Relaxed structures: Si3GeC2

Films of Si3GeC2 with (010) faces were cut to different thicknesses. Each has the bulk's composition, and bare surfaces. Indices refer to the conventional cell of the ordered crystal (Cc). The in-plane lattice was held at the bulk's, and all atoms relaxed.

The (010) surface of Si3GeC2 (Cc), 5.1 Å film, relaxed in PBEsol (VASP):
12
Lattice="5.7189 -0.0005 0 -1.8524 5.4939 0 0 0 16.5241" pbc="T T F"
Ge 3.983 3.346 5.847
Si 0.129 0.001 6.967
C 1.742 0.817 7.029
Si 1.984 2.612 6.972
Si 4.765 2.753 8.205
Si 2.832 0.007 8.319
C 4.655 0.769 8.265
C 0.869 3.517 8.259
C 3.675 3.564 9.495
Si 2.062 2.747 9.557
Si -1.802 5.36 9.553
Ge 2.05 0.6 10.678

The (010) surface of Si3GeC2 (Cc), 15.2 Å film, relaxed in PBEsol (VASP):
36
Lattice="5.7189 -0.0005 0 -1.8524 5.4939 0 0 0 26.6267" pbc="T T F"
Ge 4.012 3.308 6.018
C 1.831 0.78 6.903
Si -1.62 5.487 6.969
Si 2.034 2.556 7.085
Si 1.118 5.426 8.069
C 4.718 0.71 8.159
Si 4.78 2.716 8.317
C 0.943 3.485 8.318
Si 3.713 5.342 9.661
C 3.803 3.451 9.863
Ge 1.945 0.697 10.011
Si 1.89 3.015 9.981
Si -0.956 3.024 11.507
C 0.944 3.46 11.623
Ge 4.776 0.719 11.656
Si 0.833 5.335 12.015
Si 2.005 2.663 13.062
C 3.809 3.445 13.111
C 1.876 0.698 13.516
Si -1.78 5.41 13.565
Si 4.619 2.588 14.612
C 4.729 0.713 15.003
Ge 0.991 3.467 14.971
Si 2.83 0.276 15.12
Si -0.043 0.268 16.646
Ge 3.879 3.444 16.615
C 1.87 0.704 16.764
Si 1.779 2.595 16.966
C 4.729 0.738 18.309
Si 0.994 5.463 18.31
C 0.932 3.457 18.467
Si -0.816 2.68 18.558
Si -1.752 5.304 19.542
Si 2.166 2.739 19.658
C 3.764 3.527 19.724
Ge 2.079 0.562 20.608
